Relaxed structures: SnGe3SSe3

In SnGe3SSe3, a fraction x of the S atoms was replaced by Te. Every composition used one cell of 16 atoms with 2 of these sites, and the atoms and the lattice relaxed.

Sn2Ge6TeSSe6 (Cm), relaxed in rVV10:
{"group": "Cm", "cell": {"a": 9.119, "b": 8.071, "c": 12.259, "beta": 111.35}, "sites": [["Ge", "2a", 0.3719, 0, 0.3682], ["Ge", "2a", 0.3738, 0.5, 0.3862], ["Ge", "4b", 0.0074, 0.271, 0.1327], ["Ge", "4b", 0.1227, 0.2504, 0.6217], ["S", "2a", 0.336, 0, 0.1545], ["Se", "2a", 0.319, 0, 0.6329], ["Se", "2a", 0.321, 0.5, 0.6412], ["Se", "4b", 0.1736, 0.2475, 0.3548], ["Se", "4b", 0.1859, 0.2502, 0.8467], ["Sn", "2a", 0.4862, 0, 0.8754], ["Sn", "2a", 0.4967, 0.5, 0.8858], ["Te", "2a", 0.3162, 0.5, 0.1442]]}

SnGe3TeSe3 (Pm), relaxed in rVV10:
{"group": "Pm", "cell": {"a": 4.578, "b": 4.096, "c": 11.586, "beta": 90.53}, "sites": [["Ge", "1a", 0.6422, 0, 0.3846], ["Ge", "1b", 0.0814, 0.5, 0.139], ["Ge", "1b", 0.3816, 0.5, 0.6215], ["Se", "1a", 0.0054, 0, 0.6349], ["Se", "1b", 0.0108, 0.5, 0.3597], ["Se", "1b", 0.4795, 0.5, 0.8424], ["Sn", "1a", 0.8991, 0, 0.8744], ["Te", "1a", 0.5, 0, 0.1436]]}
